Relaxed structures: NbMnB4

In NbMnB4, every Nb atom was replaced by V, Cr, Mo or Ta. Each began in the structure of NbMnB4, and the atoms and the lattice relaxed within its symmetry.

VMnB4 (Pmmm), spin-polarized, relaxed in PBEsol (VASP):
{"group": "Pmmm", "cell": {"a": 2.952, "b": 2.979, "c": 5.137}, "sites": [["B", "2s", 0.5, 0, 0.3316], ["B", "2t", 0.5, 0.5, 0.1647], ["Mn", "1a", 0, 0, 0], ["V", "1g", 0, 0.5, 0.5]]}

CrMnB4 (Pmmm), held on the lattice of NbMnB4, spin-polarized, relaxed in PBEsol (VASP):
{"group": "Pmmm", "cell": {"a": 3.048, "b": 3.165, "c": 10.415}, "sites": [["B", "2r", 0, 0.5, 0.1664], ["B", "2r", 0, 0.5, 0.3335], ["B", "2t", 0.5, 0.5, 0.084], ["B", "2t", 0.5, 0.5, 0.4167], ["Cr", "2s", 0.5, 0, 0.2538], ["Mn", "1a", 0, 0, 0], ["Mn", "1c", 0, 0, 0.5]]}
